Relaxed structures: Ni6MnO8

In Ni6MnO8, every O atom was replaced by S or Se. Each began in the structure of Ni6MnO8, and the atoms and the lattice relaxed within its symmetry.

Ni6MnO8 (Fm-3m), spin-polarized, not the ground state, relaxed in PBE (our DFT code):
{"group": "Fm-3m", "cell": {"a": 8.397}, "sites": [["Mn", "4a", 0, 0, 0], ["Ni", "24d", 0, 0.25, 0.25], ["O", "8c", 0.25, 0.25, 0.25], ["O", "24e", 0, 0, 0.2276]]}

Ni6MnO8 (Fm-3m), spin-polarized, not the ground state, relaxed in r2SCAN (our DFT code):
{"group": "Fm-3m", "cell": {"a": 8.34}, "sites": [["Mn", "4a", 0, 0, 0], ["Ni", "24d", 0, 0.25, 0.25], ["O", "8c", 0.25, 0.25, 0.25], ["O", "24e", 0, 0, 0.2277]]}

Ni6MnS8 (Fm-3m), spin-polarized, relaxed in r2SCAN (our DFT code) (doubtful):
{"group": "Fm-3m", "cell": {"a": 9.45}, "sites": [["Mn", "4a", 0, 0, 0], ["Ni", "24d", 0, 0.25, 0.25], ["S", "8c", 0.25, 0.25, 0.25], ["S", "24e", 0, 0, 0.2458]]}

Ni6MnSe8 (Fm-3m), spin-polarized, relaxed in LDA (VASP):
{"group": "Fm-3m", "cell": {"a": 9.723}, "sites": [["Mn", "4a", 0, 0, 0], ["Ni", "24d", 0, 0.25, 0.25], ["Se", "8c", 0.25, 0.25, 0.25], ["Se", "24e", 0, 0, 0.2465]]}
